Relaxed structures: SiSe2

One point defect at a time was put into SiSe2: Se-on-Si antisite; Se vacancy. The perfect cell has 36 atoms. Its lattice was held, and the atoms relaxed.

A neutral Se-on-Si antisite in SiSe2 (Ibam), 36-atom cell, relaxed in PBE+D3(BJ) (GPAW):
36
Lattice="8.774 4.7133 2.92 8.774 -4.7133 -2.92 0 9.4265 -5.8401" pbc="T T T"
Si 8.839 4.713 -7.419
Se 10.27 3.476 -6.158
Se 7.434 5.899 -6.037
Se 10.379 8.223 -5.912
Se 16.251 8.24 -5.912
Se 13.339 5.922 -5.8
Se 4.572 8.197 -5.788
Se 8.738 4.544 -4.402
Si 2.909 4.716 -4.433
Si 11.678 9.41 -4.435
Si 14.645 4.731 -4.332
Si 5.869 9.415 -4.328
Se 10.396 1.224 -2.981
Se 1.612 3.525 -2.96
Se 4.241 5.914 -2.988
Se 12.962 8.187 -2.968
Se 10.387 10.633 -2.978
Se 7.165 -1.194 -2.877
Se 4.522 1.18 -2.862
Se 13.317 3.536 -2.884
Se 15.936 5.934 -2.857
Se 7.174 8.224 -2.859
Se 10.083 5.872 -2.802
Se 7.257 3.445 -2.6
Si 11.691 0.017 -1.512
Si 2.934 4.731 -1.512
Si 5.858 -0.005 -1.41
Si 8.703 4.696 -1.379
Si 14.621 4.723 -1.411
Se 1.341 1.275 -0.072
Se 7.16 1.204 0.048
Se 12.999 1.196 -0.035
Se 4.248 3.546 -0.046
Se 10.092 3.526 0.022
Se 7.466 6 0.043
Si 8.791 4.762 1.44

A neutral Se vacancy in SiSe2 (Ibam), 36-atom cell, relaxed in PBE+D3(BJ) (GPAW):
35
Lattice="8.774 4.7133 2.92 8.774 -4.7133 -2.92 0 9.4265 -5.8401" pbc="T T T"
Si 8.806 4.725 -7.307
Se 13.262 5.927 -5.855
Se 7.581 6.019 -5.856
Se 4.549 8.228 -5.867
Se 10.089 3.506 -5.84
Se 16.245 8.208 -5.802
Si 11.846 9.482 -4.642
Si 2.855 4.637 -4.471
Si 8.801 4.739 -4.388
Si 14.561 4.739 -4.369
Si 5.817 9.427 -4.376
Se 12.977 8.201 -3.06
Se 10.354 10.469 -3.144
Se 7.46 3.517 -2.974
Se 7.236 -1.075 -2.942
Se 4.531 1.223 -2.892
Se 1.556 3.495 -2.917
Se 13.283 3.547 -2.882
Se 4.136 5.807 -2.918
Se 10.068 5.922 -2.883
Se 15.897 5.953 -2.947
Se 7.081 8.221 -2.889
Se 10.384 1.071 -2.695
Si 5.874 0.028 -1.458
Si 8.742 4.688 -1.471
Si 14.616 4.767 -1.456
Si 2.86 4.635 -1.364
Si 11.852 0.057 -1.193
Se 1.31 1.18 -0.053
Se 7.184 1.18 0.038
Se 13.256 1.446 0.006
Se 10.06 3.489 -0.015
Se 7.409 5.847 -0.001
Se 4.184 3.462 0.149
Si 8.747 4.674 1.454
